Crystal record: Hf2NbCr2C5 (R3m)

The starting structure is that of Ti2NbTa2C5 (R3m), with Ta replaced by Cr and Ti replaced by Hf.

Method
Structure relaxed by PBE in the program VASP. Also run on that structure: r2SCAN (VASP).

Computing times, on virtual CPUs of a shared server
Method | k-points | One run
PBE (VASP) | 11×11×11 | 4.8 min on 12 CPUs
r2SCAN (VASP) | 11×11×11 | 16 min on 16 CPUs
One run is the wall time to compute the 10-atom cell from scratch, at fixed geometry with those k-points, plus any analysis of its bands, orbitals and charges, which differs between methods.

The density of states is a broadened average over interpolated bands, and can be 20% or more from the value at the Fermi level itself. The formation energy's elemental references include diamond-cubic C. The spins were started parallel.

Properties
Property | PBE | r2SCAN
Formation energy (eV/atom) | −0.427 | n/a
Spin moment per atom (μB) | 0.27 | 0.37
Volume per atom (Å³) | 10.70 | n/a
Density of states within 0.4 eV of E_F (states/eV per atom) | 0.41 | 0.29

It has no band gap in PBE.

Structure
data_Hf2NbCr2C5
_symmetry_space_group_name_H-M 'R3m'
_symmetry_Int_Tables_number 160
_cell_length_a 3.167
_cell_length_b 3.167
_cell_length_c 36.965
_cell_angle_alpha 90
_cell_angle_beta 90
_cell_angle_gamma 120
loop_
_atom_site_label
_atom_site_fract_x
_atom_site_fract_y
_atom_site_fract_z
C1 0 0 0.4022
C2 0 0 0.2004
C3 0 0 0.8092
C4 0 0 0.9948
C5 0 0 0.592
Cr1 0 0 0.8969
Cr2 0 0 0.5064
Nb1 0 0 0.2926
Hf1 0 0 0.1064
Hf2 0 0 0.6991